Relaxed structures: Li4SrN2

Films of Li4SrN2 with (110) faces were cut to different thicknesses. Each has the bulk's composition, and bare surfaces. Indices refer to the conventional cell of the ordered crystal (I41/amd). The in-plane lattice was held at the bulk's, and all atoms relaxed.

The (110) surface of Li4SrN2 (I41/amd), 4.0 Å film, relaxed in PBEsol (Quantum ESPRESSO):
21
Lattice="13.6035 0.0007 0 -1.0521 5.245 0 0 0 15.675" pbc="T T F"
Li 6.199 1.056 6.241
Li -0.449 4.19 6.241
Sr 3.401 0 6.713
Li 12.94 1.14 6.838
Li 6.413 4.106 6.838
N 7.888 0.785 6.994
N 11.465 4.461 6.994
Li 11.27 0.215 7.837
N 4.784 1.642 7.837
Li 6.848 2.056 7.837
Sr 9.677 2.623 7.837
Li 12.505 3.19 7.837
N 0.966 3.604 7.837
Li 8.083 5.031 7.837
N 12.035 1.617 8.681
N 7.318 3.629 8.681
Li 13.168 0.004 8.837
Li 6.185 5.242 8.837
Sr 2.875 2.623 8.962
Li -0.114 2.517 9.434
Li 5.863 2.728 9.434

The (110) surface of Li4SrN2 (I41/amd), 5.3 Å film, relaxed in PBEsol (Quantum ESPRESSO):
28
Lattice="13.6035 0.0007 0 -1.0521 5.245 0 0 0 17.0125" pbc="T T F"
Sr 9.677 2.623 5.872
Li 6.598 1.027 6.372
Li 12.756 4.219 6.372
Li 1.3 2.375 6.543
Li 4.449 2.871 6.543
N 8.421 0.976 7.041
N 10.932 4.27 7.041
N 5.254 1.622 7.584
N 0.496 3.623 7.584
Li 12.707 0.6 7.872
Li 6.647 4.646 7.872
Li 7.374 2.25 8.052
Li 11.979 2.996 8.052
Sr 3.401 0 8.411
Sr 10.203 0.001 8.601
Li 0.572 2.249 8.96
Li 5.177 2.996 8.96
Li 5.905 0.599 9.141
Li -0.155 4.646 9.141
N 12.055 1.623 9.428
N 7.298 3.623 9.428
N 1.619 0.976 9.972
N 4.13 4.27 9.972
Li 8.102 2.375 10.47
Li 11.251 2.871 10.47
Li -0.204 1.027 10.64
Li 5.954 4.219 10.64
Sr 2.875 2.623 11.14

The (110) surface of Li4SrN2 (I41/amd), 6.7 Å film, relaxed in PBEsol (Quantum ESPRESSO):
35
Lattice="13.6035 0.0007 0 -1.0521 5.245 0 0 0 18.3499" pbc="T T F"
Sr 3.401 0 6.381
Li 6.322 2.271 6.59
Li -0.572 2.975 6.59
N 7.851 1.034 7.023
N 11.503 4.212 7.023
Li 6.258 0.169 7.178
Li -0.509 5.076 7.178
Li 11.723 0.484 7.632
Sr 9.677 2.623 7.58
Li 7.631 4.762 7.632
N 4.755 1.481 7.755
N 0.995 3.764 7.755
Li 7.264 1.823 8.625
Li 12.09 3.423 8.625
Li 4.843 0.289 9.175
N 11.656 1.656 9.175
Li 0.146 2.075 9.175
Sr 2.875 2.623 9.175
Li 5.603 3.17 9.175
N 7.697 3.59 9.175
Li 0.907 4.956 9.175
Li 12.738 0.193 9.725
Li 6.616 5.053 9.725
N 1.58 0.844 10.595
N 4.169 4.401 10.595
Li 8.088 2.483 10.718
Li 11.266 2.763 10.718
Sr 10.203 0.001 10.77
Li 6.103 0.946 11.172
Li -0.353 4.299 11.172
N 7.905 0.762 11.327
N 11.448 4.484 11.327
Li -0.17 0.968 11.76
Li 5.92 4.277 11.76
Sr 3.401 0 11.969
